Relaxed structures: PtCu

The amount of Cd in PtCu was varied, by putting it in place of one Pt atom in cells of 32, 16 and 8 atoms. In each cell the atoms and the lattice relaxed.

PtCu (R-3m), relaxed in HSEsol (our DFT code):
{"group": "R-3m", "cell": {"a": 2.693, "c": 12.725}, "sites": [["Cu", "3b", 0, 0, 0.5], ["Pt", "3a", 0, 0, 0]]}

Cd substituting for Pt in PtCu (R-3m), 6.25% Cd, relaxed in r2SCAN (our DFT code):
{"group": "R-3m", "cell": {"a": 10.934, "c": 12.734}, "sites": [["Cd", "3a", 0, 0, 0], ["Cu", "3b", 0, 0, 0.5], ["Cu", "9d", 0, 0.5, 0.5], ["Cu", "18g", 0, 0.2483, 0.5], ["Cu", "18h", 0.0858, 0.1717, 0.1678], ["Pt", "9e", 0, 0.5, 0], ["Pt", "18f", 0, 0.2522, 0], ["Pt", "18h", 0.0832, 0.1664, 0.6674]]}

Cd substituting for Pt in PtCu (R-3m), 6.25% Cd, relaxed in PBEsol (our DFT code):
{"group": "R-3m", "cell": {"a": 10.856, "c": 12.709}, "sites": [["Cd", "3a", 0, 0, 0], ["Cu", "3b", 0, 0, 0.5], ["Cu", "9d", 0, 0.5, 0.5], ["Cu", "18g", 0, 0.2484, 0.5], ["Cu", "18h", 0.0856, 0.1712, 0.1677], ["Pt", "9e", 0, 0.5, 0], ["Pt", "18f", 0, 0.2523, 0], ["Pt", "18h", 0.0832, 0.1664, 0.6673]]}

Cd substituting for Pt in PtCu (R-3m), 6.25% Cd, relaxed in r2SCAN+SOC (our DFT code):
{"group": "R-3m", "cell": {"a": 10.92, "c": 12.744}, "sites": [["Cd", "3a", 0, 0, 0], ["Cu", "3b", 0, 0, 0.5], ["Cu", "9d", 0, 0.5, 0.5], ["Cu", "18g", 0, 0.2482, 0.5], ["Cu", "18h", 0.0859, 0.1718, 0.1677], ["Pt", "9e", 0, 0.5, 0], ["Pt", "18f", 0, 0.2524, 0], ["Pt", "18h", 0.0832, 0.1663, 0.6675]]}

Cd substituting for Pt in PtCu (R-3m), 6.25% Cd, relaxed in HSE06 (our DFT code):
{"group": "R-3m", "cell": {"a": 10.902, "c": 12.933}, "sites": [["Cd", "3a", 0, 0, 0], ["Cu", "3b", 0, 0, 0.5], ["Cu", "9d", 0, 0.5, 0.5], ["Cu", "18g", 0, 0.2483, 0.5], ["Cu", "18h", 0.0859, 0.1718, 0.1679], ["Pt", "9e", 0, 0.5, 0], ["Pt", "18f", 0, 0.2529, 0], ["Pt", "18h", 0.0833, 0.1666, 0.6673]]}

Cd substituting for Pt in PtCu (R-3m), 12.5% Cd, relaxed in r2SCAN (our DFT code):
{"group": "R-3m", "cell": {"a": 5.483, "c": 25.531}, "sites": [["Cd", "3a", 0, 0, 0], ["Cu", "6c", 0, 0, 0.2508], ["Cu", "18h", 0.0072, 0.5036, 0.2494], ["Pt", "3b", 0, 0, 0.5], ["Pt", "9d", 0, 0.5, 0.5], ["Pt", "9e", 0, 0.5, 0]]}

Cd substituting for Pt in PtCu (R-3m), 12.5% Cd, relaxed in PBEsol (our DFT code):
{"group": "R-3m", "cell": {"a": 5.443, "c": 25.468}, "sites": [["Cd", "3a", 0, 0, 0], ["Cu", "6c", 0, 0, 0.2508], ["Cu", "18h", 0.0065, 0.5032, 0.2494], ["Pt", "3b", 0, 0, 0.5], ["Pt", "9d", 0, 0.5, 0.5], ["Pt", "9e", 0, 0.5, 0]]}

Cd substituting for Pt in PtCu (R-3m), 12.5% Cd, relaxed in r2SCAN+SOC (our DFT code):
{"group": "R-3m", "cell": {"a": 5.473, "c": 25.573}, "sites": [["Cd", "3a", 0, 0, 0], ["Cu", "6c", 0, 0, 0.2509], ["Cu", "18h", 0.0074, 0.5037, 0.2494], ["Pt", "3b", 0, 0, 0.5], ["Pt", "9d", 0, 0.5, 0.5], ["Pt", "9e", 0, 0.5, 0]]}

Cd substituting for Pt in PtCu (R-3m), 12.5% Cd, relaxed in HSE06 (our DFT code):
{"group": "R-3m", "cell": {"a": 5.475, "c": 25.875}, "sites": [["Cd", "3a", 0, 0, 0], ["Cu", "6c", 0, 0, 0.2509], ["Cu", "18h", 0.0073, 0.5037, 0.2494], ["Pt", "3b", 0, 0, 0.5], ["Pt", "9d", 0, 0.5, 0.5], ["Pt", "9e", 0, 0.5, 0]]}

Cd substituting for Pt in PtCu (R-3m), 25% Cd, relaxed in r2SCAN (our DFT code):
{"group": "R-3m", "cell": {"a": 5.551, "c": 12.661}, "sites": [["Cd", "3a", 0, 0, 0], ["Cu", "3b", 0, 0, 0.5], ["Cu", "9d", 0, 0.5, 0.5], ["Pt", "9e", 0, 0.5, 0]]}

Cd substituting for Pt in PtCu (R-3m), 25% Cd, relaxed in PBEsol (our DFT code):
{"group": "R-3m", "cell": {"a": 5.509, "c": 12.635}, "sites": [["Cd", "3a", 0, 0, 0], ["Cu", "3b", 0, 0, 0.5], ["Cu", "9d", 0, 0.5, 0.5], ["Pt", "9e", 0, 0.5, 0]]}

Cd substituting for Pt in PtCu (R-3m), 25% Cd, relaxed in WC (Quantum ESPRESSO):
{"group": "R-3m", "cell": {"a": 5.521, "c": 12.629}, "sites": [["Cd", "3a", 0, 0, 0], ["Cu", "3b", 0, 0, 0.5], ["Cu", "9d", 0, 0.5, 0.5], ["Pt", "9e", 0, 0.5, 0]]}

Cd substituting for Pt in PtCu (R-3m), 25% Cd, relaxed in r2SCAN+SOC (our DFT code):
{"group": "R-3m", "cell": {"a": 5.542, "c": 12.683}, "sites": [["Cd", "3a", 0, 0, 0], ["Cu", "3b", 0, 0, 0.5], ["Cu", "9d", 0, 0.5, 0.5], ["Pt", "9e", 0, 0.5, 0]]}

Cd substituting for Pt in PtCu (R-3m), 25% Cd, relaxed in HSE06 (our DFT code):
{"group": "R-3m", "cell": {"a": 5.556, "c": 12.82}, "sites": [["Cd", "3a", 0, 0, 0], ["Cu", "3b", 0, 0, 0.5], ["Cu", "9d", 0, 0.5, 0.5], ["Pt", "9e", 0, 0.5, 0]]}

Cd substituting for Pt in PtCu (R-3m), 25% Cd, relaxed in HSEsol (our DFT code):
{"group": "R-3m", "cell": {"a": 5.502, "c": 12.651}, "sites": [["Cd", "3a", 0, 0, 0], ["Cu", "3b", 0, 0, 0.5], ["Cu", "9d", 0, 0.5, 0.5], ["Pt", "9e", 0, 0.5, 0]]}
